Crystal record: Ta4RhGa (I422)

This crystal was modelled from Ta4CoGa (I422) by replacing Co by Rh.

Our DFT code relaxed the cell in r2SCAN, with our DFT code's soft PAW datasets, plane waves to 500 eV, Gaussian smearing of 0.1 eV. That geometry also served for the hybrid HSE06 (our DFT code) and the hybrid HSE03+SOC (our DFT code). A copy was also relaxed with the machine-learned potential SevenNet-0.

Computing times, on virtual CPUs of a shared AMD EPYC server
Method | k-points | One run
r2SCAN (our DFT code) | 10×10×10 | 74 s on 1 CPU
r2SCAN (VASP) | 10×10×10 | not given
r2SCAN-L (VASP) | 10×10×10 | not given
r2SCAN+rVV10 (our DFT code) | 10×10×10 | 78 s on 4 CPUs
HSE06 (our DFT code) | 8×8×8 | 46 s on 6 CPUs
HSE03+SOC (our DFT code) | 8×8×8 | 2.3 min on 16 CPUs
SevenNet-0 | n/a | under 1 s on 1 CPU
PBEsol+DMFT (w2dynamics) | 10×10×10 | not given
One run is the wall time to compute the 6-atom cell from scratch, at fixed geometry with those k-points, plus any analysis of its bands, orbitals and charges, which differs between methods. DMFT's k-points and times are for primitive cells, which can have fewer atoms, and one run covers its bands and all the iterations of its loop.

HSE06 tends to make a metal's bands too wide and its moments too large, so a GGA is often nearer to measurement. HSE03+SOC tends to make a metal's bands too wide and its moments too large, so a GGA is often nearer to measurement. HSE03 is the screened hybrid HSE with about the range that was first printed for it, which is shorter than HSE06's. The density of states is a broadened average over interpolated bands, and can be 20% or more from the value at the Fermi level itself.

The crystal is tetragonal (I422). Its primitive cell in extended XYZ format, in Å:
6
Lattice="-3.1712 3.1712 2.5206 3.1712 -3.1712 2.5206 3.1712 3.1712 -2.5206" pbc="T T T"
Rh 0 0 0
Ga 0 0 2.521
Ta 0.985 4.156 1.26
Ta 2.186 0.985 1.26
Ta -0.985 2.186 1.26
Ta 4.156 -0.985 1.26

Property | Method and value
Volume per atom (Å³) | r2SCAN gives 16.90, SevenNet-0 gives 17.10
Bulk modulus (GPa) | SevenNet-0 gives 207
Density of states at E_F (states/eV per atom) | r2SCAN gives 0.88, HSE06 gives 0.74, HSE03+SOC gives 0.79

It has no band gap in r2SCAN, and the states at the Fermi level are mainly Ta d. It has none in HSE06 or HSE03+SOC either. Dynamical mean-field theory (PBEsol+DMFT in w2dynamics; U = 4.5 eV and J = 0.67 eV on Rh d) describes the paramagnet at 600 K. Such results depend on U and J. The paramagnet is a Fermi liquid. It has a mass enhancement of 1.0 and no large unscreened d moment.

At 0 K, SevenNet-0 finds no imaginary vibration in a supercell of 48 atoms.